Relaxed structures: LaRhAs

In LaRhAs, every Rh atom was replaced by Co, Pd or Au. Each began in the structure of LaRhAs, and the atoms and the lattice relaxed within its symmetry.

LaRhAs (I41md), relaxed in SCAN+rVV10 (VASP):
{"group": "I4_1md", "cell": {"a": 4.187, "c": 14.762}, "sites": [["As", "4a", 0, 0, 0.1689], ["La", "4a", 0, 0, 0.7498], ["Rh", "4a", 0, 0, 0.3347]]}

LaRhAs (I41md), relaxed in HISS (our DFT code):
{"group": "I4_1md", "cell": {"a": 4.164, "c": 15.005}, "sites": [["As", "4a", 0, 0, 0.1695], ["La", "4a", 0, 0, 0.7504], ["Rh", "4a", 0, 0, 0.3336]]}

LaCoAs (I41md), spin-polarized, relaxed in PBEsol (our DFT code):
{"group": "I4_1md", "cell": {"a": 4.112, "c": 13.943}, "sites": [["As", "4a", 0, 0, 0.1685], ["Co", "4a", 0, 0, 0.3374], ["La", "4a", 0, 0, 0.7476]]}

LaCoAs (I41md), spin-polarized, relaxed in SCAN+rVV10 (VASP):
{"group": "I4_1md", "cell": {"a": 4.153, "c": 14.583}, "sites": [["As", "4a", 0, 0, 0.1698], ["Co", "4a", 0, 0, 0.3324], ["La", "4a", 0, 0, 0.7513]]}

LaCoAs (I41md), spin-polarized, relaxed in HSE06 (our DFT code):
{"group": "I4_1md", "cell": {"a": 4.19, "c": 14.793}, "sites": [["As", "4a", 0, 0, 0.1701], ["Co", "4a", 0, 0, 0.3325], ["La", "4a", 0, 0, 0.7509]]}

LaCoAs (I41md), spin-polarized, relaxed in HISS (our DFT code):
{"group": "I4_1md", "cell": {"a": 4.201, "c": 14.807}, "sites": [["As", "4a", 0, 0, 0.17], ["Co", "4a", 0, 0, 0.3328], ["La", "4a", 0, 0, 0.7507]]}

LaPdAs (I41md), relaxed in SCAN+rVV10 (VASP):
{"group": "I4_1md", "cell": {"a": 4.205, "c": 15.107}, "sites": [["As", "4a", 0, 0, 0.1685], ["La", "4a", 0, 0, 0.751], ["Pd", "4a", 0, 0, 0.334]]}

LaPdAs (I41md), relaxed in HISS (our DFT code):
{"group": "I4_1md", "cell": {"a": 4.21, "c": 15.297}, "sites": [["As", "4a", 0, 0, 0.1689], ["La", "4a", 0, 0, 0.7511], ["Pd", "4a", 0, 0, 0.3334]]}

LaAuAs (I41md), unstable to distortion according to a learned potential, relaxed in PBEsol (our DFT code):
{"group": "I4_1md", "cell": {"a": 4.284, "c": 15.243}, "sites": [["As", "4a", 0, 0, 0.1689], ["Au", "4a", 0, 0, 0.3339], ["La", "4a", 0, 0, 0.7507]]}

LaAuAs (I41md), unstable to distortion according to a learned potential, relaxed in SCAN+rVV10 (VASP):
{"group": "I4_1md", "cell": {"a": 4.306, "c": 15.117}, "sites": [["As", "4a", 0, 0, 0.1683], ["Au", "4a", 0, 0, 0.3341], ["La", "4a", 0, 0, 0.7511]]}

LaAuAs (I41md), unstable to distortion according to a learned potential, relaxed in HSE06 (our DFT code):
{"group": "I4_1md", "cell": {"a": 4.33, "c": 15.321}, "sites": [["As", "4a", 0, 0, 0.1689], ["Au", "4a", 0, 0, 0.3339], ["La", "4a", 0, 0, 0.7507]]}

LaAuAs (I41md), unstable to distortion according to a learned potential, relaxed in HISS (our DFT code):
{"group": "I4_1md", "cell": {"a": 4.327, "c": 15.275}, "sites": [["As", "4a", 0, 0, 0.1687], ["Au", "4a", 0, 0, 0.3339], ["La", "4a", 0, 0, 0.7508]]}

LaCoAs (I41md), held on the lattice of LaRhAs, spin-polarized, relaxed in r2SCAN (our DFT code):
{"group": "I4_1md", "cell": {"a": 4.207, "c": 14.941}, "sites": [["As", "4a", 0, 0, 0.1703], ["Co", "4a", 0, 0, 0.3321], ["La", "4a", 0, 0, 0.7512]]}

LaCoAs (I41md), held on the lattice of LaRhAs, spin-polarized, relaxed in PBEsol (our DFT code):
{"group": "I4_1md", "cell": {"a": 4.158, "c": 14.832}, "sites": [["As", "4a", 0, 0, 0.1685], ["Co", "4a", 0, 0, 0.3346], ["La", "4a", 0, 0, 0.7504]]}

LaCoAs (I41md), held on the lattice of LaRhAs, spin-polarized, relaxed in SCAN+rVV10 (VASP):
{"group": "I4_1md", "cell": {"a": 4.187, "c": 14.762}, "sites": [["As", "4a", 0, 0, 0.17], ["Co", "4a", 0, 0, 0.3323], ["La", "4a", 0, 0, 0.7512]]}

LaCoAs (I41md), held on the lattice of LaRhAs, spin-polarized, relaxed in HSE06 (our DFT code):
{"group": "I4_1md", "cell": {"a": 4.175, "c": 14.987}, "sites": [["As", "4a", 0, 0, 0.1705], ["Co", "4a", 0, 0, 0.3321], ["La", "4a", 0, 0, 0.7509]]}

LaCoAs (I41md), held on the lattice of LaRhAs, spin-polarized, relaxed in HISS (our DFT code):
{"group": "I4_1md", "cell": {"a": 4.164, "c": 15.011}, "sites": [["As", "4a", 0, 0, 0.1706], ["Co", "4a", 0, 0, 0.3323], ["La", "4a", 0, 0, 0.7506]]}
